Monoclinic Ti3Pd7 from first principles

The starting structure is a calculated one from the Alexandria database (agm003291111).

How was it computed?
The geometry is from r2SCAN (500 eV cutoff) under symmetry constraints. Single-point runs followed with the hybrid HSE06. Values from PBEsol and the machine-learned potential PET-OMAD-S follow a separate relaxation.

Computing times, on virtual CPUs of a shared AMD EPYC server
Method | k-points | One run
r2SCAN | 9×9×6 | 2.2 min on 4 CPUs
PBEsol | 9×9×6 | 1.8 min on 2 CPUs
r2SCAN+SOC | 9×9×6 | 6.1 min on 8 CPUs
HSE06 | 9×9×6 | 3.5 min on 16 CPUs
PET-OMAD-S | n/a | under 1 s on 1 CPU
One run is the wall time to compute the 10-atom cell from scratch, at fixed geometry with those k-points, plus any analysis of its bands, orbitals and charges, which differs between methods.

HSE06 tends to make a metal's bands too wide and its moments too large, so a GGA is often nearer to measurement. The density of states is a broadened average over interpolated bands, and can be 20% or more from the value at the Fermi level itself.

Where are the atoms?
The crystal is monoclinic (C2/m). Its primitive cell in POSCAR format:
Ti3Pd7
1.0
7.0788 -1.9593 -0.0071
7.0788 1.9593 -0.0071
-1.196 0 5.3807
Ti Pd
3 7
Direct
0 0 0
0.1934 0.1934 0.6261
0.8066 0.8066 0.3739
0 0 0.5
0.2017 0.2017 0.1225
0.7983 0.7983 0.8775
0.3951 0.3951 0.6841
0.6049 0.6049 0.3159
0.404 0.404 0.1911
0.596 0.596 0.8089

What is known of its stability?
At 0 K, PBEsol finds no imaginary vibration at the zone centre.

What does the calculation predict?
Property | r2SCAN | HSE06 | PBEsol | PET-OMAD-S
Formation energy (eV/atom) | −0.637 | n/a | −0.650 | −0.670
Volume per atom (Å³) | 14.92 | n/a | 14.62 | 14.62
Bulk modulus (GPa) | n/a | n/a | 199 | 182
Density of states at E_F (states/eV per atom) | 0.67 | 0.45 | 0.71 | n/a
Shear modulus (GPa) | n/a | n/a | 83 | 82
Debye temperature from elasticity (K) | n/a | n/a | 390 | 389

It has no band gap in r2SCAN, and the states at the Fermi level are mainly Ti d and Pd d. It has none in HSE06 either. The force field MEAM disagrees on the shear modulus, giving 47 GPa.